Tetragonal La2Rh2Bi from first principles

The starting structure is a calculated one from the Alexandria database (agm003010452).

Method
Structure relaxed by PBEsol in the program VASP. Also run on that structure: the hybrid HSE06 (VASP). Relaxed separately: the machine-learned potential PET-OMAD-S.

Computing times, on virtual CPUs of a shared Intel Xeon server
Method | k-points | One run
PBEsol (VASP) | 4×4×9 | not given
HLE17 (VASP) | 4×4×9 | not given
HSE06 (VASP) | 4×4×8 | not given
PET-OMAD-S | n/a | under 1 s on 1 CPU
PBEsol+DMFT (w2dynamics) | 10×4×4 | 9.7 min on 8 CPUs
One run is the wall time to compute the 10-atom cell from scratch, at fixed geometry with those k-points, plus any analysis of its bands, orbitals and charges, which differs between methods. HSE06 (VASP) takes its exact exchange from every second k-point along each axis. DMFT's k-points and times are for primitive cells, which can have fewer atoms, and one run covers its bands and all the iterations of its loop.

HSE06 tends to make a metal's bands too wide and its moments too large, so a GGA is often nearer to measurement. The density of states is a broadened average over interpolated bands, and can be 20% or more from the value at the Fermi level itself.

Structure
The crystal is tetragonal (P4/mbm). Its primitive cell in JSON:
{"lattice_angstrom": [[7.6833, 0.0, 0.0], [0.0, 7.6833, 0.0], [0.0, 0.0, 3.9003]], "species": ["Rh", "Rh", "Rh", "Rh", "La", "La", "La", "La", "Bi", "Bi"], "fractional": [[0.3691, 0.8691, 0.5], [0.6309, 0.1309, 0.5], [0.1309, 0.3691, 0.5], [0.8691, 0.6309, 0.5], [0.173, 0.673, 0.0], [0.827, 0.327, 0.0], [0.327, 0.173, 0.0], [0.673, 0.827, 0.0], [0.0, 0.0, 0.5], [0.5, 0.5, 0.5]]}

Stability
At 0 K, PBEsol finds no imaginary vibration at the zone centre.

Properties
Formation energy (eV/atom): PBEsol gives −0.741, PET-OMAD-S gives −0.789
Volume per atom (Å³): PBEsol gives 23.03, PET-OMAD-S gives 23.14
Bulk modulus (GPa): PET-OMAD-S gives 86
Density of states at E_F (states/eV per atom): PBEsol gives 0.71, HSE06 gives 0.48

It has no band gap in PBEsol. It has none in HSE06 either. With 6×6×11 k-points in place of 4×4×9, PBEsol gives a density of states at E_F of 0.63 states/eV per atom. PBEsol in the program GPAW has no result, as it didn't converge within the allowed steps. r2SCAN in the program GPAW has no result, as it didn't converge within the allowed steps. Dynamical mean-field theory (PBEsol+DMFT in w2dynamics; U = 4.5 eV and J = 0.67 eV on Rh d; no 4f states) describes the paramagnet at 600 K. Such results depend on U and J. The paramagnet is a Fermi liquid. It has a mass enhancement of 1.1 and no large unscreened d moment.